Relaxed structures: TiNbGe

One point defect at a time was put into TiNbGe: Ge vacancy (6-fold site); Ge vacancy (9-fold site); Nb vacancy. The perfect cell has 27 atoms. Its lattice was held, and the atoms relaxed.

A neutral Ge vacancy (6-fold site) in TiNbGe (P-62m), 27-atom cell, relaxed in r2SCAN:
{"group": "R3m", "cell": {"a": 11.932, "c": 10.807}, "sites": [["Ge", "3a", 0, 0, 0.1571], ["Ge", "3a", 0, 0, 0.5091], ["Ge", "18c", 0.0012, 0.3342, 0.3335], ["Nb", "9b", 0.0487, 0.5243, 0.4995], ["Nb", "9b", 0.0595, 0.5297, 0.8328], ["Nb", "9b", 0.0599, 0.53, 0.1681], ["Ti", "9b", 0.1593, 0.0796, 0.9761], ["Ti", "9b", 0.1605, 0.0802, 0.6903], ["Ti", "9b", 0.1669, 0.0835, 0.3331]]}

A neutral Ge vacancy (6-fold site) in TiNbGe (P-62m), 27-atom cell, relaxed in PBEsol:
{"group": "R3m", "cell": {"a": 11.863, "c": 10.689}, "sites": [["Ge", "3a", 0, 0, 0.1572], ["Ge", "3a", 0, 0, 0.5089], ["Ge", "18c", 0.0014, 0.3343, 0.3334], ["Nb", "9b", 0.0485, 0.5242, 0.4995], ["Nb", "9b", 0.0593, 0.5297, 0.8327], ["Nb", "9b", 0.06, 0.53, 0.1682], ["Ti", "9b", 0.1597, 0.0799, 0.9759], ["Ti", "9b", 0.1602, 0.0801, 0.6905], ["Ti", "9b", 0.1674, 0.0837, 0.3332]]}

A neutral Ge vacancy (9-fold site) in TiNbGe (P-62m), 27-atom cell, relaxed in r2SCAN:
{"group": "R3", "cell": {"a": 11.932, "c": 10.807}, "sites": [["Ge", "3a", 0, 0, 0.0023], ["Ge", "3a", 0, 0, 0.6634], ["Ge", "9b", 0.0032, 0.3301, 0.1666], ["Ge", "9b", 0.0057, 0.6713, 0.9999], ["Nb", "9b", 0.0603, 0.8598, 0.1624], ["Nb", "9b", 0.0608, 0.8655, 0.8324], ["Nb", "9b", 0.0613, 0.8581, 0.5055], ["Ti", "9b", 0.1688, 0.4177, 0.6632], ["Ti", "9b", 0.1714, 0.4171, 0.3365], ["Ti", "9b", 0.1865, 0.4495, 0.0005]]}

A neutral Ge vacancy (9-fold site) in TiNbGe (P-62m), 27-atom cell, relaxed in PBEsol:
{"group": "R3", "cell": {"a": 11.863, "c": 10.689}, "sites": [["Ge", "3a", 0, 0, 0.3353], ["Ge", "3a", 0, 0, 0.9969], ["Ge", "9b", 0.0032, 0.33, 0.4999], ["Ge", "9b", 0.006, 0.6711, 0.3332], ["Nb", "9b", 0.0606, 0.8598, 0.4955], ["Nb", "9b", 0.0611, 0.8652, 0.1658], ["Nb", "9b", 0.0616, 0.8581, 0.839], ["Ti", "9b", 0.1694, 0.418, 0.9965], ["Ti", "9b", 0.1718, 0.4175, 0.6698], ["Ti", "9b", 0.1871, 0.4507, 0.3339]]}

A neutral Nb vacancy in TiNbGe (P-62m), 27-atom cell, relaxed in r2SCAN:
26
Lattice="-3.4444 -5.9659 3.6023 6.8888 0 3.6023 -3.4444 5.9659 3.6023" pbc="T T T"
Nb -1.424 -2.449 1.807
Ge 0.05 -0.086 1.788
Nb 2.833 0.009 1.807
Ti -1.765 0.031 3.534
Ti 0.856 1.544 3.534
Ti -2.522 4.369 3.545
Ti -2.591 -4.434 3.646
Ge -0.015 -3.984 3.603
Ge 3.458 -1.978 3.603
Ti 5.136 0.027 3.646
Ge -3.442 -1.993 3.678
Ti 0.893 -1.547 3.66
Ge 3.447 1.984 3.678
Nb 2.032 -3.519 5.422
Nb -1.338 -2.443 5.411
Nb 2.785 -0.063 5.411
Ge -0.026 0.045 5.384
Nb -4.061 0.067 5.389
Nb -1.431 2.479 5.397
Nb 1.973 3.55 5.389
Ge -3.45 -1.98 7.14
Ge 3.44 1.998 7.14
Ti 0.896 -1.552 7.202
Ti -1.751 0.004 7.221
Ti 0.872 1.518 7.221
Ge 0.021 -0.036 9.026

A neutral Nb vacancy in TiNbGe (P-62m), 27-atom cell, relaxed in PBEsol:
26
Lattice="-3.4245 -5.9315 3.563 6.8491 0 3.563 -3.4245 5.9315 3.563" pbc="T T T"
Nb -1.418 -2.437 1.788
Ge 0.059 -0.102 1.769
Nb 2.82 0.01 1.788
Ti -1.754 0.026 3.494
Ti 0.855 1.532 3.494
Ti -2.507 4.343 3.494
Ti -2.576 -4.409 3.61
Ge -0.016 -3.96 3.564
Ge 3.437 -1.966 3.564
Ti 0.892 -1.545 3.628
Ti 5.106 0.027 3.61
Ge -3.428 -1.987 3.654
Ge 3.434 1.975 3.654
Ge -0.026 0.046 5.327
Nb -4.042 0.074 5.327
Nb -1.424 2.466 5.337
Nb 1.957 3.537 5.327
Nb 2.019 -3.497 5.364
Nb -1.324 -2.426 5.355
Nb 2.763 -0.066 5.355
Ge -3.434 -1.973 7.048
Ge 3.426 1.988 7.048
Ti 0.889 -1.541 7.124
Ti -1.749 0.005 7.139
Ti 0.87 1.517 7.139
Ge 0.015 -0.027 8.924
